NaRbO2 (Imm2)

NaRbO2 was derived from CsRbO2 (Imm2) by replacing Cs by Na.

How was it computed?
HSE06: hybrid DFT (VASP), gave the structure
r2SCAN: meta-GGA DFT (VASP), relaxed for itself
MACE-MPA-0: machine-learned potential, relaxed for itself
mBJ: DFT with a model potential (VASP), at the HSE06 geometry

Computing times, on virtual CPUs of a shared Intel Xeon server
Method | k-points | One run
HSE06 (VASP) | 4×4×4 | 4.4 min on 4 CPUs
r2SCAN (VASP) | 8×8×8 | 2.3 min on 1 CPU
mBJ (VASP) | 8×8×8 | 2.8 min on 1 CPU
MS-PBEl (VASP) | 8×8×8 | 2.4 min on 1 CPU
DD-r2SCANH (VASP) | 5×5×5 | 85 s on 16 CPUs
HSE06+BSE (VASP) | 7×7×7 | 5.6 min on 16 CPUs
MACE-MPA-0 | n/a | under 1 s on 1 CPU
One run is the wall time to compute the 4-atom cell from scratch, at fixed geometry with those k-points, plus any analysis of its bands, orbitals and charges, which differs between methods. One run of DD-r2SCANH (VASP) leaves out the run for its permittivity. Semilocal runs correct the energies, forces and stresses of HSE06 (VASP) for a coarse k-mesh, and a single run's time leaves them out. The time of a method with +BSE in its name includes its semilocal bands and screening, but not the run whose gap it borrows.

A machine-learned potential finds that this structure, once disturbed, distorts and gains at least 53 meV per atom. The HSE06 k-mesh is coarse, which can put its gap about 0.05 eV off.

Where are the atoms?
The crystal is orthorhombic (Imm2). Its primitive cell in POSCAR format:
NaRbO2
1.0
-1.8893 3.044 3.4064
1.8893 -3.044 3.4064
1.8893 3.044 -3.4064
O Rb Na
2 1 1
Direct
0.1013 0.7247 0.3766
0.3481 0.7247 0.6234
0.5121 0.5121 0
0.0627 0.0627 0

What does the calculation predict?
Property | Method and value
Band gap (eV) | HSE06 gives 3.33, r2SCAN gives 2.30, mBJ gives 5.65
Formation energy (eV/atom) | HSE06 gives −0.971, r2SCAN gives −1.116, MACE-MPA-0 gives −1.107
Volume per atom (Å³) | HSE06 gives 19.59, r2SCAN gives 19.10, MACE-MPA-0 gives 20.48
Bulk modulus (GPa) | MACE-MPA-0 gives 24
Harmonic-mean electron mass (m_e) | r2SCAN gives 0.716, mBJ gives 1.010
Highest TO phonon at Γ (cm⁻¹) | MACE-MPA-0 gives 805

In HSE06 the gap is indirect; the valence edge is mainly O p. Local-orbital LDA in the program SIESTA disagrees on the volume per atom, giving 17.29 Å³. Excitons were added by the Bethe-Salpeter equation (HSE06+BSE, in VASP), on r2SCAN bands moved rigidly to the gap of HSE06. In tests, such excitons' binding energies lay 10 to 90% above those of published calculations. The ions are held still. In a polar crystal their screening weakens the real binding, at times severalfold if it is well under 1 eV. In HSE06+BSE, the lowest direct exciton's binding energy is 2.14 eV. The binding energy counts from the smallest direct gap, and that exciton is dark or weak.

What is known of its stability?
At 0 K, PBEsol in the program VASP finds almost no stiffness against one strain, though PBEsol in the program Quantum ESPRESSO finds no imaginary vibration at the zone centre.